Relaxed structures: Li

Biaxial strain was applied to pure Li in the (111) plane. Positive strain is tensile. The atoms and the rest of the lattice relaxed, so that the only stress is the imposed one.

Li (Im-3m), -0.75% biaxial strain in the (111) plane, relaxed in PBEsol (our DFT code):
{"group": "R-3m", "cell": {"a": 4.82, "c": 2.988}, "sites": [["Li", "3a", 0, 0, 0]]}

Li (Im-3m), -0.75% biaxial strain in the (111) plane, relaxed in r2SCAN (our DFT code):
{"group": "R-3m", "cell": {"a": 4.881, "c": 3.026}, "sites": [["Li", "3a", 0, 0, 0]]}

Li (Im-3m), -0.75% biaxial strain in the (111) plane, relaxed in LDA (SIESTA):
{"group": "R-3m", "cell": {"a": 4.677, "c": 2.901}, "sites": [["Li", "3a", 0, 0, 0]]}

Li (Im-3m), -1.5% biaxial strain in the (111) plane, relaxed in PBEsol (our DFT code):
{"group": "R-3m", "cell": {"a": 4.784, "c": 3.002}, "sites": [["Li", "3a", 0, 0, 0]]}

Li (Im-3m), -1.5% biaxial strain in the (111) plane, relaxed in r2SCAN (our DFT code):
{"group": "R-3m", "cell": {"a": 4.844, "c": 3.039}, "sites": [["Li", "3a", 0, 0, 0]]}

Li (Im-3m), -1.5% biaxial strain in the (111) plane, relaxed in LDA (SIESTA):
{"group": "R-3m", "cell": {"a": 4.642, "c": 2.912}, "sites": [["Li", "3a", 0, 0, 0]]}

Li (Im-3m), -2.25% biaxial strain in the (111) plane, relaxed in PBEsol (our DFT code):
{"group": "R-3m", "cell": {"a": 4.747, "c": 3.014}, "sites": [["Li", "3a", 0, 0, 0]]}

Li (Im-3m), -2.25% biaxial strain in the (111) plane, relaxed in r2SCAN (our DFT code):
{"group": "R-3m", "cell": {"a": 4.807, "c": 3.05}, "sites": [["Li", "3a", 0, 0, 0]]}

Li (Im-3m), -2.25% biaxial strain in the (111) plane, relaxed in LDA (SIESTA):
{"group": "R-3m", "cell": {"a": 4.606, "c": 2.922}, "sites": [["Li", "3a", 0, 0, 0]]}

Li (Im-3m), -2.25% biaxial strain in the (111) plane, other dimensions held, relaxed in PBEsol (our DFT code):
{"group": "R-3m", "cell": {"a": 4.747, "c": 2.974}, "sites": [["Li", "3a", 0, 0, 0]]}

Li (Im-3m), -2.25% biaxial strain in the (111) plane, other dimensions held, relaxed in r2SCAN (our DFT code):
{"group": "R-3m", "cell": {"a": 4.807, "c": 3.011}, "sites": [["Li", "3a", 0, 0, 0]]}

Li (Im-3m), -2.25% biaxial strain in the (111) plane, other dimensions held, relaxed in LDA (SIESTA):
{"group": "R-3m", "cell": {"a": 4.606, "c": 2.886}, "sites": [["Li", "3a", 0, 0, 0]]}
